Relaxed structures: TiGeO4

Biaxial strain was applied to TiGeO4 in the (110) plane. Positive strain is tensile. Indices refer to the conventional cell of the ordered crystal (I-4m2). The atoms and the rest of the lattice relaxed, so that the only stress is the imposed one.

TiGeO4 (I-4m2), relaxed in SG4 (VASP):
{"group": "I-4m2", "cell": {"a": 3.702, "c": 9.673}, "sites": [["Ge", "2c", 0, 0.5, 0.25], ["O", "4e", 0, 0, 0.2071], ["O", "4f", 0, 0.5, 0.0541], ["Ti", "2a", 0, 0, 0]]}

TiGeO4 (I-4m2), relaxed in PBEsol+U (Quantum ESPRESSO):
{"group": "I-4m2", "cell": {"a": 3.714, "c": 9.648}, "sites": [["Ge", "2c", 0, 0.5, 0.25], ["O", "4e", 0, 0, 0.2075], ["O", "4f", 0, 0.5, 0.0536], ["Ti", "2a", 0, 0, 0]]}

TiGeO4 (I-4m2), relaxed in HISS (our DFT code):
{"group": "I-4m2", "cell": {"a": 3.673, "c": 9.527}, "sites": [["Ge", "2c", 0, 0.5, 0.25], ["O", "4e", 0, 0, 0.2089], ["O", "4f", 0, 0.5, 0.0536], ["Ti", "2a", 0, 0, 0]]}

TiGeO4 (I-4m2), relaxed in optB88-vdW (CP2K):
{"group": "I-4m2", "cell": {"a": 3.735, "c": 9.754}, "sites": [["Ge", "2c", 0, 0.5, 0.25], ["O", "4e", 0, 0, 0.2069], ["O", "4f", 0, 0.5, 0.0531], ["Ti", "2a", 0, 0, 0]]}

TiGeO4 (I-4m2), -1.2% biaxial strain in the (110) plane, relaxed in r2SCAN (our DFT code):
{"group": "F222", "cell": {"a": 5.172, "b": 5.3, "c": 9.496}, "sites": [["Ge", "4d", 0.25, 0.25, 0.75], ["O", "8g", 0, 0, 0.2103], ["O", "8h", 0.25, 0.25, 0.5527], ["Ti", "4a", 0, 0, 0]]}

TiGeO4 (I-4m2), -1.2% biaxial strain in the (110) plane, relaxed in PBEsol (our DFT code):
{"group": "F222", "cell": {"a": 5.17, "b": 5.3, "c": 9.557}, "sites": [["Ge", "4d", 0.25, 0.25, 0.75], ["O", "8g", 0, 0, 0.2084], ["O", "8h", 0.25, 0.25, 0.5527], ["Ti", "4a", 0, 0, 0]]}

TiGeO4 (I-4m2), -1.2% biaxial strain in the (110) plane, relaxed in SG4 (VASP):
{"group": "F222", "cell": {"a": 5.173, "b": 5.302, "c": 9.557}, "sites": [["Ge", "4d", 0.25, 0.25, 0.75], ["O", "8g", 0, 0, 0.2085], ["O", "8h", 0.25, 0.25, 0.5529], ["Ti", "4a", 0, 0, 0]]}

TiGeO4 (I-4m2), -1.2% biaxial strain in the (110) plane, relaxed in PBEsol+U (Quantum ESPRESSO):
{"group": "F222", "cell": {"a": 5.19, "b": 5.319, "c": 9.533}, "sites": [["Ge", "4d", 0.25, 0.25, 0.75], ["O", "8g", 0, 0, 0.2089], ["O", "8h", 0.25, 0.25, 0.5524], ["Ti", "4a", 0, 0, 0]]}

TiGeO4 (I-4m2), -1.2% biaxial strain in the (110) plane, relaxed in HSE06 (our DFT code):
{"group": "F222", "cell": {"a": 5.158, "b": 5.285, "c": 9.482}, "sites": [["Ge", "4d", 0.25, 0.25, 0.75], ["O", "8g", 0, 0, 0.2093], ["O", "8h", 0.25, 0.25, 0.5526], ["Ti", "4a", 0, 0, 0]]}

TiGeO4 (I-4m2), -1.2% biaxial strain in the (110) plane, relaxed in HISS (our DFT code):
{"group": "F222", "cell": {"a": 5.132, "b": 5.259, "c": 9.413}, "sites": [["Ge", "4d", 0.25, 0.25, 0.75], ["O", "8g", 0, 0, 0.2102], ["O", "8h", 0.25, 0.25, 0.5525], ["Ti", "4a", 0, 0, 0]]}

TiGeO4 (I-4m2), -1.2% biaxial strain in the (110) plane, relaxed in optB88-vdW (CP2K):
{"group": "F222", "cell": {"a": 5.22, "b": 5.35, "c": 9.632}, "sites": [["Ge", "4d", 0.25, 0.25, 0.75], ["O", "8g", 0, 0, 0.2084], ["O", "8h", 0.25, 0.25, 0.552], ["Ti", "4a", 0, 0, 0]]}

TiGeO4 (I-4m2), -2.4% biaxial strain in the (110) plane, relaxed in r2SCAN (our DFT code):
{"group": "F222", "cell": {"a": 5.109, "b": 5.366, "c": 9.381}, "sites": [["Ge", "4d", 0.25, 0.25, 0.75], ["O", "8g", 0, 0, 0.2116], ["O", "8h", 0.25, 0.25, 0.5514], ["Ti", "4a", 0, 0, 0]]}

TiGeO4 (I-4m2), -2.4% biaxial strain in the (110) plane, relaxed in PBEsol (our DFT code):
{"group": "F222", "cell": {"a": 5.107, "b": 5.368, "c": 9.441}, "sites": [["Ge", "4d", 0.25, 0.25, 0.75], ["O", "8g", 0, 0, 0.2097], ["O", "8h", 0.25, 0.25, 0.5515], ["Ti", "4a", 0, 0, 0]]}

TiGeO4 (I-4m2), -2.4% biaxial strain in the (110) plane, relaxed in SG4 (VASP):
{"group": "F222", "cell": {"a": 5.11, "b": 5.37, "c": 9.441}, "sites": [["Ge", "4d", 0.25, 0.25, 0.75], ["O", "8g", 0, 0, 0.2099], ["O", "8h", 0.25, 0.25, 0.5517], ["Ti", "4a", 0, 0, 0]]}

TiGeO4 (I-4m2), -2.4% biaxial strain in the (110) plane, relaxed in PBEsol+U (Quantum ESPRESSO):
{"group": "F222", "cell": {"a": 5.127, "b": 5.387, "c": 9.417}, "sites": [["Ge", "4d", 0.25, 0.25, 0.75], ["O", "8g", 0, 0, 0.2104], ["O", "8h", 0.25, 0.25, 0.5512], ["Ti", "4a", 0, 0, 0]]}

TiGeO4 (I-4m2), -2.4% biaxial strain in the (110) plane, relaxed in HSE06 (our DFT code):
{"group": "F222", "cell": {"a": 5.095, "b": 5.352, "c": 9.367}, "sites": [["Ge", "4d", 0.25, 0.25, 0.75], ["O", "8g", 0, 0, 0.2106], ["O", "8h", 0.25, 0.25, 0.5514], ["Ti", "4a", 0, 0, 0]]}

TiGeO4 (I-4m2), -2.4% biaxial strain in the (110) plane, relaxed in HISS (our DFT code):
{"group": "F222", "cell": {"a": 5.069, "b": 5.325, "c": 9.299}, "sites": [["Ge", "4d", 0.25, 0.25, 0.75], ["O", "8g", 0, 0, 0.2115], ["O", "8h", 0.25, 0.25, 0.5512], ["Ti", "4a", 0, 0, 0]]}

TiGeO4 (I-4m2), -2.4% biaxial strain in the (110) plane, relaxed in optB88-vdW (CP2K):
{"group": "F222", "cell": {"a": 5.156, "b": 5.417, "c": 9.515}, "sites": [["Ge", "4d", 0.25, 0.25, 0.75], ["O", "8g", 0, 0, 0.2099], ["O", "8h", 0.25, 0.25, 0.5509], ["Ti", "4a", 0, 0, 0]]}

TiGeO4 (I-4m2), -3.6% biaxial strain in the (110) plane, relaxed in r2SCAN (our DFT code):
{"group": "F222", "cell": {"a": 5.046, "b": 5.433, "c": 9.265}, "sites": [["Ge", "4d", 0.25, 0.25, 0.75], ["O", "8g", 0, 0, 0.213], ["O", "8h", 0.25, 0.25, 0.5501], ["Ti", "4a", 0, 0, 0]]}

TiGeO4 (I-4m2), -3.6% biaxial strain in the (110) plane, relaxed in PBEsol (our DFT code):
{"group": "F222", "cell": {"a": 5.045, "b": 5.436, "c": 9.324}, "sites": [["Ge", "4d", 0.25, 0.25, 0.75], ["O", "8g", 0, 0, 0.2112], ["O", "8h", 0.25, 0.25, 0.5502], ["Ti", "4a", 0, 0, 0]]}

TiGeO4 (I-4m2), -3.6% biaxial strain in the (110) plane, relaxed in SG4 (VASP):
{"group": "F222", "cell": {"a": 5.047, "b": 5.438, "c": 9.325}, "sites": [["Ge", "4d", 0.25, 0.25, 0.75], ["O", "8g", 0, 0, 0.2113], ["O", "8h", 0.25, 0.25, 0.5504], ["Ti", "4a", 0, 0, 0]]}

TiGeO4 (I-4m2), -3.6% biaxial strain in the (110) plane, relaxed in PBEsol+U (Quantum ESPRESSO):
{"group": "F222", "cell": {"a": 5.063, "b": 5.455, "c": 9.301}, "sites": [["Ge", "4d", 0.25, 0.25, 0.75], ["O", "8g", 0, 0, 0.2118], ["O", "8h", 0.25, 0.25, 0.5499], ["Ti", "4a", 0, 0, 0]]}

TiGeO4 (I-4m2), -3.6% biaxial strain in the (110) plane, relaxed in HSE06 (our DFT code):
{"group": "F222", "cell": {"a": 5.032, "b": 5.418, "c": 9.252}, "sites": [["Ge", "4d", 0.25, 0.25, 0.75], ["O", "8g", 0, 0, 0.212], ["O", "8h", 0.25, 0.25, 0.5501], ["Ti", "4a", 0, 0, 0]]}

TiGeO4 (I-4m2), -3.6% biaxial strain in the (110) plane, relaxed in HISS (our DFT code):
{"group": "F222", "cell": {"a": 5.007, "b": 5.391, "c": 9.184}, "sites": [["Ge", "4d", 0.25, 0.25, 0.75], ["O", "8g", 0, 0, 0.2128], ["O", "8h", 0.25, 0.25, 0.55], ["Ti", "4a", 0, 0, 0]]}

TiGeO4 (I-4m2), -3.6% biaxial strain in the (110) plane, other dimensions held, relaxed in r2SCAN (our DFT code):
{"group": "F222", "cell": {"a": 5.046, "b": 5.235, "c": 9.265}, "sites": [["Ge", "4d", 0.25, 0.25, 0.75], ["O", "8g", 0, 0, 0.2136], ["O", "8h", 0.25, 0.25, 0.5502], ["Ti", "4a", 0, 0, 0]]}

TiGeO4 (I-4m2), -3.6% biaxial strain in the (110) plane, other dimensions held, relaxed in PBEsol (our DFT code):
{"group": "F222", "cell": {"a": 5.045, "b": 5.233, "c": 9.324}, "sites": [["Ge", "4d", 0.25, 0.25, 0.75], ["O", "8g", 0, 0, 0.2117], ["O", "8h", 0.25, 0.25, 0.5503], ["Ti", "4a", 0, 0, 0]]}

TiGeO4 (I-4m2), -3.6% biaxial strain in the (110) plane, other dimensions held, relaxed in SG4 (VASP):
{"group": "F222", "cell": {"a": 5.047, "b": 5.236, "c": 9.325}, "sites": [["Ge", "4d", 0.25, 0.25, 0.75], ["O", "8g", 0, 0, 0.2118], ["O", "8h", 0.25, 0.25, 0.5505], ["Ti", "4a", 0, 0, 0]]}

TiGeO4 (I-4m2), -3.6% biaxial strain in the (110) plane, other dimensions held, relaxed in PBEsol+U (Quantum ESPRESSO):
{"group": "F222", "cell": {"a": 5.063, "b": 5.253, "c": 9.301}, "sites": [["Ge", "4d", 0.25, 0.25, 0.75], ["O", "8g", 0, 0, 0.2124], ["O", "8h", 0.25, 0.25, 0.55], ["Ti", "4a", 0, 0, 0]]}

TiGeO4 (I-4m2), -3.6% biaxial strain in the (110) plane, other dimensions held, relaxed in HSE06 (our DFT code):
{"group": "F222", "cell": {"a": 5.032, "b": 5.22, "c": 9.252}, "sites": [["Ge", "4d", 0.25, 0.25, 0.75], ["O", "8g", 0, 0, 0.2126], ["O", "8h", 0.25, 0.25, 0.5501], ["Ti", "4a", 0, 0, 0]]}

TiGeO4 (I-4m2), -3.6% biaxial strain in the (110) plane, other dimensions held, relaxed in HISS (our DFT code):
{"group": "F222", "cell": {"a": 5.007, "b": 5.194, "c": 9.184}, "sites": [["Ge", "4d", 0.25, 0.25, 0.75], ["O", "8g", 0, 0, 0.2134], ["O", "8h", 0.25, 0.25, 0.5498], ["Ti", "4a", 0, 0, 0]]}
